Relaxed structures: Ti2MoRh

The Rh and Mo atoms of Ti2MoRh were arranged in different patterns on the sites that they share. All patterns used one cell of 16 atoms with 8 of these sites, and the atoms and the lattice relaxed.

Ti2MoRh (Fm-3m), relaxed in vdW-DF3-opt1 (Quantum ESPRESSO):
{"group": "Fm-3m", "cell": {"a": 6.179}, "sites": [["Mo", "4a", 0, 0, 0], ["Rh", "4b", 0, 0, 0.5], ["Ti", "8c", 0.25, 0.25, 0.25]]}

Ti2MoRh (P4/mmm), P4/mmm order with 67% unlike pairs, relaxed in r2SCAN (VASP):
{"group": "P4/mmm", "cell": {"a": 4.423, "c": 3.085}, "sites": [["Mo", "1c", 0.5, 0.5, 0], ["Rh", "1a", 0, 0, 0], ["Ti", "2e", 0, 0.5, 0.5]]}

Ti2MoRh (P4/mmm), P4/mmm order with 67% unlike pairs, relaxed in PBEsol (Quantum ESPRESSO):
{"group": "P4/mmm", "cell": {"a": 4.381, "c": 3.063}, "sites": [["Mo", "1c", 0.5, 0.5, 0], ["Rh", "1a", 0, 0, 0], ["Ti", "2e", 0, 0.5, 0.5]]}

Ti2MoRh (Pm-3m), relaxed in PBEsol (Quantum ESPRESSO):
{"group": "Pm-3m", "cell": {"a": 6.181}, "sites": [["Mo", "1a", 0, 0, 0], ["Mo", "3d", 0, 0, 0.5], ["Rh", "1b", 0.5, 0.5, 0.5], ["Rh", "3c", 0, 0.5, 0.5], ["Ti", "8g", 0.2495, 0.2495, 0.2495]]}

Ti2MoRh (Pm-3m), relaxed in vdW-DF3-opt1 (Quantum ESPRESSO):
{"group": "Pm-3m", "cell": {"a": 6.194}, "sites": [["Mo", "1a", 0, 0, 0], ["Mo", "3d", 0, 0, 0.5], ["Rh", "1b", 0.5, 0.5, 0.5], ["Rh", "3c", 0, 0.5, 0.5], ["Ti", "8g", 0.2494, 0.2494, 0.2494]]}

Ti2MoRh (P4/mmm), P4/mmm order with 33% unlike pairs, relaxed in r2SCAN (VASP):
{"group": "P4/mmm", "cell": {"a": 3.111, "c": 6.287}, "sites": [["Mo", "1a", 0, 0, 0], ["Rh", "1b", 0, 0, 0.5], ["Ti", "2h", 0.5, 0.5, 0.2476]]}

Ti2MoRh (P4/mmm), P4/mmm order with 33% unlike pairs, relaxed in PBEsol (Quantum ESPRESSO):
{"group": "P4/mmm", "cell": {"a": 3.086, "c": 6.221}, "sites": [["Mo", "1a", 0, 0, 0], ["Rh", "1b", 0, 0, 0.5], ["Ti", "2h", 0.5, 0.5, 0.2472]]}
